Relaxed structures: CdZn3S4

Films of CdZn3S4 were cut with (010) or (100) faces. Each has the bulk's composition, and bare surfaces. Indices refer to the conventional cell of the ordered crystal (Pmn21). The in-plane lattice was held at the bulk's, and all atoms relaxed.

CdZn3S4 (Pmn21), relaxed in r2SCAN (VASP):
{"group": "Pmn2_1", "cell": {"a": 3.877, "b": 6.767, "c": 12.773}, "sites": [["Cd", "2a", 0, 0.7475, 0.0013], ["S", "2a", 0, 0.0651, 0.4288], ["S", "2a", 0, 0.3997, 0.9361], ["S", "2a", 0, 0.7461, 0.1974], ["S", "2a", 0, 0.7501, 0.6863], ["Zn", "2a", 0, 0.0812, 0.2467], ["Zn", "2a", 0, 0.4198, 0.7525], ["Zn", "2a", 0, 0.7501, 0.5009]]}

CdZn3S4 (Pmn21), relaxed in PBEsol (GPAW):
{"group": "Pmn2_1", "cell": {"a": 3.854, "b": 6.709, "c": 12.684}, "sites": [["Cd", "2a", 0, 0.7479, 0.0015], ["S", "2a", 0, 0.0662, 0.4292], ["S", "2a", 0, 0.4005, 0.9362], ["S", "2a", 0, 0.7466, 0.197], ["S", "2a", 0, 0.7496, 0.6862], ["Zn", "2a", 0, 0.0822, 0.2466], ["Zn", "2a", 0, 0.4195, 0.7526], ["Zn", "2a", 0, 0.7497, 0.5008]]}

CdZn3S4 (Pmn21), relaxed in LDA (SIESTA):
{"group": "Pmn2_1", "cell": {"a": 3.842, "b": 6.682, "c": 12.637}, "sites": [["Cd", "2a", 0, 0.7475, 0.0018], ["S", "2a", 0, 0.0676, 0.4296], ["S", "2a", 0, 0.4008, 0.9361], ["S", "2a", 0, 0.7463, 0.197], ["S", "2a", 0, 0.7502, 0.686], ["Zn", "2a", 0, 0.0821, 0.2468], ["Zn", "2a", 0, 0.4203, 0.7524], ["Zn", "2a", 0, 0.7499, 0.5004]]}

The (010) surface of CdZn3S4 (Pmn21), 13.4 Å film, relaxed in r2SCAN (VASP):
32
Lattice="12.7725 0 0 0 3.8769 0 0 0 25.3375" pbc="T T F"
S 7.019 1.938 6.252
Zn 9.058 1.938 7.002
Zn 6.253 0 7.313
S 10.24 0 7.49
S 3.997 0 7.669
Cd 12.633 0 8.012
Zn 3.508 1.938 8.753
S 1.035 1.938 8.869
S 7.345 0 9.573
Zn 9.614 0 9.889
Cd 6.441 1.938 10.87
S 10.485 1.938 10.923
Zn 0.102 1.938 11.043
S 3.938 1.938 11.092
S 0.886 0 12.068
Zn 3.241 0 12.158
Zn 9.627 1.938 13.18
S 7.272 1.938 13.27
S 10.324 0 14.246
Zn 6.488 0 14.295
S 4.099 0 14.414
Cd 0.055 0 14.467
Zn 3.228 1.938 15.449
S 0.958 1.938 15.764
S 7.421 0 16.468
Zn 9.894 0 16.585
Cd 6.246 1.938 17.325
S 10.383 1.938 17.668
S 3.854 1.938 17.847
Zn 12.639 1.938 18.024
Zn 2.672 0 18.336
S 0.632 0 19.086

The (010) surface of CdZn3S4 (Pmn21), 13.4 Å film, relaxed in PBEsol (GPAW):
32
Lattice="12.6836 0 0 0 3.8543 0 0 0 25.3375" pbc="T T F"
S 6.968 1.927 6.303
Zn 8.996 1.927 7.069
Zn 6.227 0 7.383
S 10.174 0 7.551
S 3.968 0 7.685
Cd 12.538 0 8.078
Zn 3.493 1.927 8.777
S 1.037 1.927 8.894
S 7.279 0 9.61
Zn 9.546 0 9.915
Cd 6.393 1.927 10.895
S 10.406 1.927 10.945
Zn 0.091 1.927 11.052
S 3.914 1.927 11.097
S 0.878 0 12.072
Zn 3.22 0 12.159
Zn 9.562 1.927 13.179
S 7.22 1.927 13.265
S 10.256 0 14.241
Zn 6.432 0 14.285
Cd 0.051 0 14.443
S 4.065 0 14.392
Zn 3.205 1.927 15.423
S 0.938 1.927 15.727
S 7.379 0 16.443
Zn 9.835 0 16.56
Cd 6.196 1.927 17.259
S 10.309 1.927 17.652
S 3.832 1.927 17.787
Zn 12.569 1.927 17.954
Zn 2.654 0 18.268
S 0.626 0 19.034

The (010) surface of CdZn3S4 (Pmn21), 13.4 Å film, relaxed in LDA (SIESTA):
32
Lattice="12.637 0 0 0 3.842 0 0 0 25.3375" pbc="T T F"
S 6.92 1.921 6.305
Zn 8.901 1.921 7.19
Zn 6.186 0 7.402
S 10.129 0 7.576
S 3.92 0 7.67
Cd 12.481 0 8.139
Zn 3.506 1.921 8.799
S 1.045 1.921 8.921
S 7.255 0 9.609
Zn 9.53 0 9.911
Cd 6.387 1.921 10.9
S 10.38 1.921 10.951
Zn 0.106 1.921 11.063
S 3.919 1.921 11.106
S 0.889 0 12.087
Zn 3.224 0 12.165
Zn 9.542 1.921 13.173
S 7.207 1.921 13.251
S 10.238 0 14.232
Zn 6.425 0 14.275
Cd 0.069 0 14.437
S 4.061 0 14.387
Zn 3.211 1.921 15.427
S 0.937 1.921 15.728
S 7.364 0 16.417
Zn 9.824 0 16.538
Cd 6.162 1.921 17.199
S 10.238 1.921 17.667
S 3.811 1.921 17.762
Zn 12.504 1.921 17.936
Zn 2.582 0 18.148
S 0.602 0 19.032

The (100) surface of CdZn3S4 (Pmn21), 9.6 Å film, relaxed in r2SCAN (VASP):
40
Lattice="6.7666 0 0 0 12.7725 0 0 0 20.7091" pbc="T T F"
S 6.249 7.274 6.203
S 4.127 0.941 6.375
S 1.803 10.174 6.379
S 1.628 4.02 6.457
Cd 1.994 12.572 6.722
Zn 1.365 6.228 6.87
Zn 3.585 3.038 6.991
Zn 6.555 9.374 6.982
Zn 5.051 0.098 8.331
S 0.46 0.925 8.327
Cd 5.086 6.471 8.268
Zn 0.563 3.256 8.377
S 2.702 7.241 8.433
Zn 2.824 9.595 8.374
S 5.083 10.441 8.417
S 5.08 3.954 8.46
Cd 1.676 0.067 10.355
S 4.077 0.86 10.355
Zn 3.93 3.227 10.355
S 1.676 4.02 10.355
Zn 1.673 6.4 10.355
S 6.285 7.327 10.355
Zn 6.226 9.68 10.355
S 1.736 10.313 10.355
S 5.08 3.954 12.249
Zn 0.563 3.256 12.332
S 2.702 7.241 12.277
Zn 2.824 9.595 12.335
S 5.083 10.441 12.293
Zn 5.051 0.098 12.378
S 0.46 0.925 12.382
Cd 5.086 6.471 12.441
Zn 3.585 3.038 13.718
Zn 6.555 9.374 13.727
Zn 1.365 6.228 13.839
Cd 1.994 12.572 13.988
S 4.127 0.941 14.334
S 1.628 4.02 14.252
S 1.803 10.174 14.33
S 6.249 7.274 14.506

The (100) surface of CdZn3S4 (Pmn21), 9.6 Å film, relaxed in PBEsol (GPAW):
40
Lattice="6.7086 0 0 0 12.6836 0 0 0 20.7091" pbc="T T F"
S 6.187 7.219 6.23
S 4.092 0.922 6.39
S 1.793 10.11 6.389
S 1.604 3.986 6.465
Cd 1.98 12.481 6.778
Zn 1.352 6.179 6.915
Zn 3.55 3.006 7.018
Zn 6.501 9.31 7.01
Zn 5.003 0.084 8.344
S 0.455 0.923 8.346
Cd 5.051 6.426 8.286
Zn 0.565 3.246 8.392
S 2.694 7.199 8.449
Zn 2.792 9.539 8.387
S 5.033 10.371 8.434
S 5.039 3.935 8.472
Cd 1.658 0.072 10.355
S 4.037 0.848 10.355
Zn 3.9 3.197 10.355
S 1.666 3.997 10.355
Zn 1.667 6.358 10.355
S 6.229 7.271 10.355
Zn 6.17 9.608 10.355
S 1.717 10.254 10.355
S 5.039 3.935 12.237
Zn 0.565 3.246 12.317
S 2.694 7.199 12.26
Zn 2.792 9.539 12.322
S 5.033 10.371 12.275
Zn 5.003 0.084 12.365
S 0.455 0.923 12.363
Cd 5.051 6.426 12.423
Zn 3.55 3.006 13.691
Zn 6.501 9.31 13.699
Zn 1.352 6.179 13.794
Cd 1.98 12.481 13.931
S 1.604 3.986 14.244
S 4.092 0.922 14.319
S 1.793 10.11 14.32
S 6.187 7.219 14.479

The (100) surface of CdZn3S4 (Pmn21), 9.6 Å film, relaxed in LDA (SIESTA):
40
Lattice="6.6822 0 0 0 12.637 0 0 0 20.7091" pbc="T T F"
S 6.147 7.188 6.234
S 4.087 0.907 6.385
S 1.574 3.954 6.447
S 1.812 10.055 6.377
Cd 1.982 12.421 6.808
Zn 1.341 6.149 6.935
Zn 3.518 2.982 7.045
Zn 6.498 9.267 7.049
Cd 5.035 6.411 8.294
Zn 4.977 0.094 8.353
S 0.456 0.92 8.357
Zn 0.566 3.238 8.394
Zn 2.781 9.507 8.391
S 5.01 10.342 8.444
S 5.019 3.93 8.476
S 2.688 7.175 8.458
Cd 1.647 0.078 10.355
S 4.011 0.859 10.355
Zn 3.888 3.206 10.355
S 1.658 3.993 10.355
Zn 1.664 6.349 10.355
S 6.2 7.251 10.355
Zn 6.136 9.589 10.355
S 1.706 10.225 10.355
S 5.019 3.93 12.233
Zn 0.566 3.238 12.315
S 2.688 7.175 12.251
Zn 2.781 9.507 12.318
S 5.01 10.342 12.265
Zn 4.977 0.094 12.356
S 0.456 0.92 12.352
Cd 5.035 6.411 12.415
Zn 3.518 2.982 13.664
Zn 6.498 9.267 13.66
Zn 1.341 6.149 13.774
Cd 1.982 12.421 13.901
S 4.087 0.907 14.324
S 1.574 3.954 14.262
S 1.812 10.055 14.332
S 6.147 7.188 14.475
